Relaxed structures: Ni2AuBi

Films of Ni2AuBi with (110) faces were cut to different thicknesses. Each has the bulk's composition, and bare surfaces. The in-plane lattice was held at the bulk's, and all atoms relaxed.

The (110) surface of Ni2AuBi (Fm-3m), 4.4 Å film, relaxed in PBEsol (VASP):
8
Lattice="4.4346 0 0 0 6.2715 0 0 0 15.2196" pbc="T T F"
Bi 2.217 0 6.093
Au 2.217 3.136 6.533
Ni 0 1.825 6.878
Ni 0 4.446 6.878
Ni 2.217 1.311 8.342
Ni 2.217 4.961 8.342
Au 0 0 8.687
Bi 0 3.136 9.126

The (110) surface of Ni2AuBi (Fm-3m), 6.7 Å film, relaxed in PBEsol (VASP):
12
Lattice="4.4346 0 0 0 6.2715 0 0 0 17.4392" pbc="T T F"
Bi 2.217 0 6.282
Au 2.217 3.136 6.589
Ni 0 1.572 6.679
Ni 0 4.7 6.679
Au 0 0 8.72
Ni 2.217 1.349 8.72
Bi 0 3.136 8.72
Ni 2.217 4.923 8.72
Ni 0 1.572 10.76
Au 2.217 3.136 10.85
Ni 0 4.7 10.76
Bi 2.217 0 11.157

The (110) surface of Ni2AuBi (Fm-3m), 8.9 Å film, relaxed in PBEsol (VASP):
16
Lattice="4.4346 0 0 0 6.2715 0 0 0 19.6588" pbc="T T F"
Bi 2.217 0 6.046
Au 2.217 3.136 6.555
Ni 0 1.335 6.871
Ni 0 4.936 6.871
Ni 2.217 1.305 8.444
Ni 2.217 4.966 8.444
Bi 0 3.136 8.722
Au 0 0 9.086
Au 2.217 3.136 10.573
Bi 2.217 0 10.937
Ni 0 1.831 11.215
Ni 0 4.441 11.215
Ni 2.217 1.8 12.788
Ni 2.217 4.471 12.788
Au 0 0 13.103
Bi 0 3.136 13.613
